Relaxed structures: Ba3In2Bi4

In Ba3In2Bi4, a fraction x of the Bi atoms was replaced by Sb. Every composition used one cell of 9 atoms with 4 of these sites, and the atoms and the lattice relaxed.

Ba3In2Bi3Sb (Cm), relaxed in PBEsol (VASP):
{"group": "Cm", "cell": {"a": 17.438, "b": 4.889, "c": 8.152, "beta": 108.12}, "sites": [["Ba", "2a", 0.1359, 0, 0.5769], ["Ba", "2a", 0.3645, 0.5, 0.4315], ["Ba", "2a", 0.4993, 0.5, 0.0032], ["Bi", "2a", 0.0099, 0.5, 0.7041], ["Bi", "2a", 0.2135, 0, 0.2083], ["Bi", "2a", 0.4877, 0, 0.3049], ["In", "2a", 0.1679, 0.5, 0.9837], ["In", "2a", 0.3357, 0, 0.0017], ["Sb", "2a", 0.2857, 0.5, 0.7858]]}

Ba3In2Bi2Sb2 (Cm), relaxed in PBEsol (VASP):
{"group": "Cm", "cell": {"a": 17.466, "b": 4.85, "c": 8.112, "beta": 108.39}, "sites": [["Ba", "2a", 0.0003, 0, 0.9939], ["Ba", "2a", 0.1333, 0, 0.569], ["Ba", "2a", 0.3665, 0.5, 0.4297], ["Bi", "2a", 0.2851, 0.5, 0.7873], ["Bi", "2a", 0.4888, 0, 0.3], ["In", "2a", 0.1643, 0.5, 0.9938], ["In", "2a", 0.3325, 0, 0.0152], ["Sb", "2a", 0.0153, 0.5, 0.6992], ["Sb", "2a", 0.2138, 0, 0.2119]]}

Ba3In2BiSb3 (Cm), relaxed in PBEsol (VASP):
{"group": "Cm", "cell": {"a": 17.355, "b": 4.817, "c": 8.111, "beta": 108.24}, "sites": [["Ba", "2a", 0.1355, 0, 0.57], ["Ba", "2a", 0.365, 0.5, 0.4365], ["Ba", "2a", 0.4995, 0.5, 0.9964], ["Bi", "2a", 0.4871, 0, 0.304], ["In", "2a", 0.1661, 0.5, 0.9879], ["In", "2a", 0.3336, 0, 0.0079], ["Sb", "2a", 0.0149, 0.5, 0.7023], ["Sb", "2a", 0.2135, 0, 0.2058], ["Sb", "2a", 0.2847, 0.5, 0.7891]]}

Ba3In2Sb4 (C2/m), relaxed in r2SCAN (VASP):
{"group": "C2/m", "cell": {"a": 17.795, "b": 4.775, "c": 8.324, "beta": 108.84}, "sites": [["Ba", "2a", 0, 0, 0], ["Ba", "4i", 0.1303, 0, 0.5551], ["In", "4i", 0.1673, 0.5, 0.9848], ["Sb", "4i", 0.0214, 0.5, 0.7059], ["Sb", "4i", 0.2148, 0, 0.2051]]}

Ba3In2Sb4 (C2/m), relaxed in PBEsol (VASP):
{"group": "C2/m", "cell": {"a": 17.372, "b": 4.776, "c": 8.075, "beta": 108.5}, "sites": [["Ba", "2a", 0, 0, 0], ["Ba", "4i", 0.1329, 0, 0.5634], ["In", "4i", 0.1658, 0.5, 0.9882], ["Sb", "4i", 0.0157, 0.5, 0.6989], ["Sb", "4i", 0.2149, 0, 0.2095]]}
